Relaxed structures: GaAl7P7As

One point defect at a time was put into GaAl7P7As: P vacancy (site 7 of 7); H interstitial; Li interstitial. The perfect cell has 32 atoms. Its lattice was held, and the atoms relaxed.

GaAl7P7As (Cm), relaxed in PBEsol:
{"group": "Cm", "cell": {"a": 25.464, "b": 3.884, "c": 6.724, "beta": 95.03}, "sites": [["Al", "2a", 0.1249, 0.5, 0.8747], ["Al", "2a", 0.1278, 0, 0.3762], ["Al", "2a", 0.2502, 0, 0.7516], ["Al", "2a", 0.251, 0.5, 0.2488], ["Al", "2a", 0.3737, 0.5, 0.6245], ["Al", "2a", 0.4982, 0, 0.5059], ["Al", "2a", 0.4989, 0.5, 0.9934], ["As", "2a", 0.0316, 0, 0.3435], ["Ga", "2a", 0.3754, 0, 0.1248], ["P", "2a", 0.0311, 0.5, 0.8443], ["P", "2a", 0.1567, 0, 0.7211], ["P", "2a", 0.1576, 0.5, 0.217], ["P", "2a", 0.2804, 0.5, 0.5937], ["P", "2a", 0.2821, 0, 0.0939], ["P", "2a", 0.4049, 0, 0.4695], ["P", "2a", 0.4056, 0.5, 0.9671]]}

GaAl7P7As (Cm), relaxed in r2SCAN+D3(BJ)-ATM:
{"group": "Cm", "cell": {"a": 25.417, "b": 3.877, "c": 6.712, "beta": 95.03}, "sites": [["Al", "2a", 0.1249, 0.5, 0.8748], ["Al", "2a", 0.1276, 0, 0.3761], ["Al", "2a", 0.2502, 0, 0.7514], ["Al", "2a", 0.2509, 0.5, 0.249], ["Al", "2a", 0.3738, 0.5, 0.6245], ["Al", "2a", 0.4983, 0, 0.5056], ["Al", "2a", 0.499, 0.5, 0.9937], ["As", "2a", 0.0316, 0, 0.3435], ["Ga", "2a", 0.3753, 0, 0.1248], ["P", "2a", 0.0311, 0.5, 0.8442], ["P", "2a", 0.1567, 0, 0.7208], ["P", "2a", 0.1575, 0.5, 0.2173], ["P", "2a", 0.2805, 0.5, 0.5937], ["P", "2a", 0.282, 0, 0.0938], ["P", "2a", 0.405, 0, 0.4698], ["P", "2a", 0.4057, 0.5, 0.967]]}

A neutral P vacancy (site 7 of 7) in GaAl7P7As (Cm), 32-atom cell, relaxed in r2SCAN:
31
Lattice="-0.592 -3.8899 6.7088 0.592 -3.8899 -6.7088 12.7511 1.9449 0.002" pbc="T T T"
Al 0.594 -3.878 -6.673
P 9.172 -1.941 -4.827
Al 3.515 -3.89 -4.198
P 5.888 -3.869 -3.958
Al 0.722 -1.934 -3.392
Al 9.778 -1.916 -2.53
As 12.242 -1.869 -2.338
Al 6.533 -3.88 -1.655
Al 6.485 -0.013 -1.66
P 8.934 -3.886 -1.456
P 8.859 -0.002 -1.459
Ga 3.155 -1.947 -0.949
Ga 3.25 -5.83 -0.817
P 5.623 -5.83 -0.625
P 5.563 -1.953 -0.644
Al 0.003 -3.898 0.033
P 2.357 -3.89 0.221
P 2.363 0.003 0.22
Al 9.472 -0.006 0.848
Al 9.517 -3.883 0.874
P 11.85 0 1.047
P 11.914 -3.886 1.104
Al 6.205 -5.834 1.679
Al 6.14 -1.954 1.673
P 8.544 -1.95 1.88
Al 2.897 -3.911 2.517
P 5.27 -3.92 2.746
Al -0.278 -1.941 3.327
P 2.075 -1.947 3.579
Al 9.172 -1.97 4.175
As 11.639 -2.008 4.374

A neutral P vacancy (site 7 of 7) in GaAl7P7As (Cm), 32-atom cell, relaxed in PBEsol:
31
Lattice="-0.5908 -3.8842 6.6981 0.5908 -3.8842 -6.6981 12.7319 1.9421 0.0027" pbc="T T T"
Al 13.318 -1.928 -6.662
P 9.156 -1.937 -4.821
Al 3.493 -3.864 -4.178
P 5.871 -3.86 -3.947
Al 0.804 -1.926 -3.391
Al 9.771 -1.908 -2.529
As 12.238 -1.841 -2.348
Al 6.534 -3.874 -1.651
Al 6.471 -0.013 -1.658
P 8.937 -3.879 -1.452
P 8.842 -0.002 -1.456
Ga 3.147 -1.945 -0.942
Ga 3.241 -5.819 -0.82
P 5.61 -5.819 -0.626
P 5.545 -1.953 -0.646
Al -0.003 -3.895 0.027
P 2.351 -3.884 0.22
P 2.358 0.004 0.218
Al 9.454 -0.009 0.848
Al 9.51 -3.876 0.879
P 11.83 -0.002 1.045
P 11.906 -3.879 1.119
Al 6.193 -5.825 1.676
Al 6.111 -1.953 1.673
P 8.516 -1.949 1.875
Al 2.866 -3.936 2.529
P 5.245 -3.92 2.744
Al -0.284 -1.936 3.324
P 2.069 -1.945 3.572
Al 9.163 -1.972 4.164
As 11.633 -2.024 4.356

A neutral P vacancy (site 7 of 7) in GaAl7P7As (Cm), 32-atom cell, relaxed in r2SCAN+D3(BJ)-ATM:
31
Lattice="-0.59 -3.8769 6.6863 0.59 -3.8769 -6.6863 12.7085 1.9385 0.0021" pbc="T T T"
Al 0.59 -3.864 -6.652
P 9.141 -1.934 -4.811
Al 3.497 -3.869 -4.179
P 5.865 -3.854 -3.942
Al 0.749 -1.926 -3.38
Al 9.75 -1.908 -2.522
As 12.206 -1.856 -2.334
Al 6.463 -0.013 -1.655
Al 6.515 -3.866 -1.649
P 8.91 -3.873 -1.451
P 8.829 -0.002 -1.455
Ga 3.142 -1.941 -0.949
Ga 3.238 -5.809 -0.815
P 5.604 -5.81 -0.623
P 5.54 -1.947 -0.643
Al 0.001 -3.886 0.03
P 2.349 -3.876 0.22
P 2.354 0.003 0.219
Al 9.438 -0.007 0.845
Al 9.488 -3.87 0.872
P 11.809 -0.001 1.042
P 11.877 -3.872 1.105
Al 6.184 -5.814 1.674
Al 6.111 -1.948 1.669
P 8.509 -1.944 1.873
Al 2.878 -3.909 2.515
P 5.246 -3.909 2.738
Al -0.279 -1.934 3.315
P 2.066 -1.94 3.567
Al 9.144 -1.965 4.159
As 11.604 -2.007 4.355

A neutral H interstitial in GaAl7P7As (Cm), 32-atom cell, relaxed in r2SCAN:
33
Lattice="-0.592 -3.8899 6.7088 0.592 -3.8899 -6.7088 12.7511 1.9449 0.002" pbc="T T T"
Al 0.596 -3.882 -6.665
Al 6.854 -1.944 -4.986
P 9.213 -1.944 -4.79
Al 3.627 -3.835 -4.202
P 5.968 -3.89 -3.949
P 2.705 -1.944 -3.135
Al 9.736 -1.945 -2.484
As 12.166 -1.949 -2.293
H 2.87 -5.832 -1.963
Al 6.518 -3.876 -1.644
Al 6.51 -0.013 -1.649
P 8.876 -3.888 -1.425
P 8.863 -0.002 -1.439
Ga 3.283 -1.946 -0.851
P 5.707 -5.834 -0.58
P 5.627 -1.944 -0.593
Ga 3.467 -5.836 -0.018
Al 0.012 -3.9 0.051
P 2.369 -3.824 0.253
P 2.365 -0.067 0.251
Al 9.498 -3.891 0.871
Al 9.47 0 0.855
P 11.838 -0.002 1.013
P 11.874 -3.89 1.071
Al 6.234 -1.945 1.71
P 8.594 -1.947 1.896
Al 3.033 -3.942 2.508
P 5.372 -3.889 2.757
Al -0.242 -5.833 3.339
P 2.05 -1.944 3.334
Al 12.432 -0.002 3.273
Al 9.118 -1.945 4.208
As 11.555 -1.941 4.409

A neutral H interstitial in GaAl7P7As (Cm), 32-atom cell, relaxed in PBEsol:
33
Lattice="-0.5908 -3.8842 6.6981 0.5908 -3.8842 -6.6981 12.7319 1.9421 0.0027" pbc="T T T"
Al 0.593 -3.874 -6.653
Al 6.847 -1.941 -4.989
P 9.201 -1.942 -4.784
Al 3.623 -3.833 -4.192
P 5.962 -3.882 -3.95
P 2.701 -1.94 -3.133
Al 9.716 -1.943 -2.48
As 12.145 -1.947 -2.288
H 2.857 -5.826 -1.933
Al 6.5 -0.017 -1.654
Al 6.508 -3.864 -1.649
P 8.861 -3.883 -1.423
P 8.847 -0.002 -1.437
Ga 3.282 -1.943 -0.854
P 5.7 -5.824 -0.594
P 5.617 -1.94 -0.594
Ga 3.479 -5.828 0.037
Al 0.011 -3.898 0.053
P 2.365 -3.814 0.249
P 2.361 -0.072 0.247
Al 9.484 -3.887 0.868
Al 9.457 0 0.852
P 11.82 -0.002 1.007
P 11.854 -3.886 1.071
Al 6.227 -1.942 1.703
P 8.583 -1.945 1.889
Al 3.029 -3.932 2.506
P 5.367 -3.885 2.744
Al -0.241 -5.824 3.334
P 2.047 -1.94 3.341
Al 12.413 -0.002 3.265
Al 9.097 -1.942 4.2
As 11.532 -1.938 4.402

A neutral H interstitial in GaAl7P7As (Cm), 32-atom cell, relaxed in r2SCAN+D3(BJ)-ATM:
33
Lattice="-0.59 -3.8769 6.6863 0.59 -3.8769 -6.6863 12.7085 1.9385 0.0021" pbc="T T T"
Al 0.594 -3.868 -6.643
Al 6.831 -1.938 -4.972
P 9.183 -1.937 -4.775
Al 3.616 -3.824 -4.186
P 5.949 -3.877 -3.937
P 2.695 -1.937 -3.124
Al 9.703 -1.939 -2.476
As 12.125 -1.943 -2.285
H 2.856 -5.813 -1.945
Al 6.496 -3.862 -1.64
Al 6.488 -0.014 -1.645
P 8.846 -3.875 -1.421
P 8.833 -0.002 -1.434
Ga 3.273 -1.94 -0.848
P 5.687 -5.815 -0.583
P 5.609 -1.938 -0.592
Ga 3.456 -5.816 -0.018
Al 0.011 -3.888 0.05
P 2.361 -3.81 0.252
P 2.357 -0.068 0.25
Al 9.466 -3.878 0.867
Al 9.439 0 0.851
P 11.798 -0.001 1.009
P 11.834 -3.878 1.068
Al 6.214 -1.939 1.703
P 8.567 -1.94 1.888
Al 3.023 -3.928 2.501
P 5.355 -3.876 2.746
Al -0.241 -5.814 3.329
P 2.044 -1.938 3.329
Al 12.391 -0.002 3.262
Al 9.087 -1.938 4.194
As 11.516 -1.934 4.394

A neutral Li interstitial in GaAl7P7As (Cm), 32-atom cell, relaxed in r2SCAN:
33
Lattice="-0.592 -3.8899 6.7088 0.592 -3.8899 -6.7088 12.7511 1.9449 0.002" pbc="T T T"
Al 6.863 -2.001 -4.999
P 9.225 -2.004 -4.795
Al 3.683 -3.95 -4.196
P 6.013 -3.947 -3.947
Al 0.365 -1.965 -3.389
P 2.753 -1.995 -3.13
Al 9.72 -2.006 -2.484
As 12.181 -2.004 -2.266
Li 1.887 -3.946 -2.03
Al 6.539 -3.945 -1.635
Al 6.544 -0.058 -1.634
P 8.901 -3.951 -1.42
P 8.905 -0.057 -1.42
Ga 3.339 -5.935 -0.77
Ga 3.341 -1.971 -0.77
P 5.679 -5.892 -0.588
P 5.679 -2 -0.589
Al 0.031 -3.951 0.131
Al 0.059 -0.062 0.083
P 2.429 -3.95 0.294
P 2.42 -0.062 0.258
Al 9.512 -3.952 0.875
Al 9.511 -0.06 0.876
P 11.888 -3.961 1.073
P 11.887 -0.049 1.074
Al 6.271 -2.004 1.706
P 8.632 -2.007 1.912
Al 3.071 -3.947 2.569
P 5.41 -3.946 2.764
Al -0.228 -2.042 3.322
P 2.161 -2.007 3.58
Al 9.152 -2.004 4.223
As 11.586 -2.004 4.453

A neutral Li interstitial in GaAl7P7As (Cm), 32-atom cell, relaxed in PBEsol:
33
Lattice="-0.5908 -3.8842 6.6981 0.5908 -3.8842 -6.6981 12.7319 1.9421 0.0027" pbc="T T T"
Al 6.853 -1.999 -4.993
P 9.211 -2.001 -4.79
Al 3.68 -3.944 -4.187
P 6.009 -3.941 -3.94
Al 0.367 -1.963 -3.384
P 2.752 -1.991 -3.122
Al 9.695 -2.003 -2.48
As 12.154 -2.001 -2.263
Li 1.878 -3.941 -2.03
Al 6.528 -3.94 -1.631
Al 6.532 -0.058 -1.629
P 8.885 -3.946 -1.415
P 8.889 -0.055 -1.415
Ga 3.333 -5.924 -0.769
Ga 3.334 -1.969 -0.769
P 5.667 -5.883 -0.588
P 5.666 -1.998 -0.589
Al 0.033 -3.945 0.131
Al 0.061 -0.061 0.086
P 2.429 -3.944 0.293
P 2.418 -0.061 0.257
Al 9.499 -3.945 0.874
Al 9.498 -0.061 0.876
P 11.87 -3.956 1.071
P 11.869 -0.048 1.072
Al 6.263 -2 1.702
P 8.619 -2.004 1.907
Al 3.075 -3.941 2.566
P 5.409 -3.94 2.76
Al -0.225 -2.039 3.316
P 2.161 -2.006 3.577
Al 9.132 -2.001 4.215
As 11.565 -2.001 4.449

A neutral Li interstitial in GaAl7P7As (Cm), 32-atom cell, relaxed in r2SCAN+D3(BJ)-ATM:
33
Lattice="-0.59 -3.8769 6.6863 0.59 -3.8769 -6.6863 12.7085 1.9385 0.0021" pbc="T T T"
Al 6.84 -1.994 -4.983
P 9.194 -1.998 -4.78
Al 3.671 -3.936 -4.182
P 5.993 -3.934 -3.934
Al 0.364 -1.958 -3.377
P 2.744 -1.988 -3.119
Al 9.688 -1.999 -2.475
As 12.139 -1.997 -2.258
Li 1.879 -3.933 -2.024
Al 6.517 -3.932 -1.629
Al 6.522 -0.058 -1.628
P 8.871 -3.938 -1.415
P 8.875 -0.056 -1.415
Ga 3.328 -5.914 -0.767
Ga 3.329 -1.965 -0.768
P 5.659 -5.872 -0.587
P 5.659 -1.994 -0.588
Al 0.031 -3.938 0.131
Al 0.059 -0.062 0.083
P 2.422 -3.936 0.293
P 2.412 -0.062 0.257
Al 9.48 -3.939 0.872
Al 9.479 -0.06 0.874
P 11.848 -3.948 1.069
P 11.847 -0.049 1.07
Al 6.251 -1.997 1.7
P 8.604 -2 1.905
Al 3.062 -3.934 2.561
P 5.392 -3.933 2.754
Al -0.227 -2.036 3.311
P 2.154 -2.001 3.569
Al 9.121 -1.997 4.209
As 11.547 -1.997 4.439
